Relaxed structures: SnSi7

One point defect at a time was put into strained SnSi7: Si vacancy (site 2 of 7); Sn vacancy; Si-on-Sn antisite. The perfect cell has 32 atoms. Its lattice was held, and the atoms relaxed.

SnSi7 (Pm), under -1% of biaxial strain in the (001) plane ({10-10} on the underlying hexagonal axes), relaxed in PBEsol (GPAW):
{"group": "Pm", "cell": {"a": 6.417, "b": 3.877, "c": 6.843, "beta": 90.03}, "sites": [["Si", "1a", 0.0711, 0, 0.6847], ["Si", "1a", 0.4392, 0, 0.672], ["Si", "1a", 0.5369, 0, 0.3361], ["Si", "1b", 0.0742, 0.5, 0.1442], ["Si", "1b", 0.4378, 0.5, 0.1608], ["Si", "1b", 0.5685, 0.5, 0.834], ["Si", "1b", 0.938, 0.5, 0.8319], ["Sn", "1a", 0.9344, 0, 0.3361]]}

A neutral Si vacancy (site 2 of 7) in SnSi7 (Pm), under -1% of biaxial strain in the (001) plane ({10-10} on the underlying hexagonal axes), 32-atom cell, relaxed in PBEsol (GPAW):
31
Lattice="-6.4145 0 -6.8419 6.4198 0 -6.8436 6.4172 -7.7542 -0.0009" pbc="T T T"
Sn 6.041 -7.312 -11.597
Si 3.437 -3.905 -11.41
Si 2.765 -7.737 -9.101
Si 6.792 -7.713 -9.074
Si 9.163 -7.746 -9.085
Si 2.765 -3.894 -9.101
Si 6.792 -3.919 -9.074
Si 0.394 -3.938 -8.914
Si 5.916 -5.816 -7.985
Si 10.014 -5.816 -7.973
Si 5.96 -1.952 -8.035
Si -2.84 -1.932 -7.991
Si -0.457 -1.925 -8.034
Si 3.577 -1.945 -7.992
Si 3.527 -5.816 -7.918
Si -0.439 -5.816 -7.722
Si 0.414 -2.07 -5.857
Si 6.831 -1.807 -5.858
Si 6.777 -5.816 -5.825
Si 9.104 -5.816 -5.756
Si 2.487 -5.816 -5.73
Si -3.654 -1.935 -5.737
Si 2.763 -1.942 -5.738
Sn -0.379 -4.319 -4.753
Si 3.336 -7.71 -4.553
Si 9.851 -7.726 -4.568
Si 3.336 -3.922 -4.553
Sn 5.897 -3.807 -4.499
Sn -0.52 -0.07 -4.498
Si 2.743 -3.885 -2.241
Si 6.808 -7.693 -2.072

A neutral Sn vacancy in SnSi7 (Pm), under -1% of biaxial strain in the (001) plane ({10-10} on the underlying hexagonal axes), 32-atom cell, relaxed in PBEsol (GPAW):
31
Lattice="-6.4145 0 -6.8419 6.4198 0 -6.8436 6.4172 -7.7542 -0.0009" pbc="T T T"
Si 3.413 -3.888 -11.419
Sn -0.384 0 -11.418
Si 2.906 0 -9.176
Si 2.822 -3.87 -9.089
Si -3.669 0 -9.115
Si 0.523 0 -9.036
Si 6.864 -3.908 -8.948
Si 0.446 -3.847 -8.947
Si -0.403 -5.849 -8.036
Si 3.639 -5.833 -8
Si 10.042 -5.833 -7.967
Si -2.778 -1.921 -7.999
Si 3.625 -1.921 -7.966
Si 6.014 -1.905 -8.037
Si 6.033 -5.895 -7.91
Si -0.384 -1.859 -7.909
Si 0.521 -5.733 -5.867
Si 6.938 -2.022 -5.868
Si 6.768 -6.465 -5.672
Si 2.871 -5.876 -5.728
Si 9.118 -5.872 -5.738
Si -3.546 -1.878 -5.727
Si 2.7 -1.882 -5.737
Si 0.35 -1.289 -5.671
Sn 6.004 -4.11 -4.566
Si 3.41 -3.866 -4.576
Sn -0.413 -3.644 -4.566
Si -2.584 0 -4.567
Si 3.492 0 -4.538
Si 0.348 0 -2.399
Si 2.819 -3.884 -2.246

A neutral Si-on-Sn antisite in SnSi7 (Pm), under -1% of biaxial strain in the (001) plane ({10-10} on the underlying hexagonal axes), 32-atom cell, relaxed in PBEsol (GPAW):
32
Lattice="-6.4145 0 -6.8419 6.4198 0 -6.8436 6.4172 -7.7542 -0.0009" pbc="T T T"
Si 3.439 -3.892 -11.393
Sn -0.403 0 -11.39
Si 2.815 -3.872 -9.089
Si -3.639 0 -9.11
Si 2.866 0 -9.11
Si 6.865 -3.904 -8.977
Si 0.448 -3.85 -8.976
Si 0.492 0 -9.008
Si -0.394 -5.831 -8.027
Si 3.643 -5.825 -7.996
Si 10.058 -5.816 -7.966
Si -2.774 -1.93 -7.995
Si 3.641 -1.938 -7.965
Si 6.023 -1.923 -8.028
Si 6.025 -5.851 -7.946
Si -0.392 -1.903 -7.945
Si 0.513 -5.828 -5.882
Si 6.93 -1.926 -5.883
Si 6.817 -5.934 -5.749
Si 2.857 -5.829 -5.739
Si 9.176 -5.834 -5.731
Si -3.56 -1.925 -5.738
Si 2.759 -1.921 -5.73
Si 0.4 -1.82 -5.748
Si 3.437 -3.862 -4.55
Si -2.792 0 -4.55
Si -0.407 0 -4.551
Sn -0.416 -3.89 -4.546
Sn 6.001 -3.864 -4.547
Si 3.46 0 -4.546
Si 0.391 0 -2.322
Si 2.813 -3.882 -2.246
